Relaxed structures: Ni6SiSe2

In Ni6SiSe2, every Se atom was replaced by S or Te. Each began in the structure of Ni6SiSe2, and the atoms and the lattice relaxed within its symmetry.

Ni6SiS2 (I4mm), held on the lattice of Ni6SiSe2, relaxed in PBEsol (VASP):
{"group": "I4mm", "cell": {"a": 3.534, "c": 18.124}, "sites": [["Ni", "2a", 0, 0, 0.2065], ["Ni", "2a", 0, 0, 0.4978], ["Ni", "4b", 0, 0.5, 0.0954], ["Ni", "4b", 0, 0.5, 0.401], ["S", "2a", 0, 0, 0.3268], ["S", "2a", 0, 0, 0.675], ["Si", "2a", 0, 0, 0.9994]]}
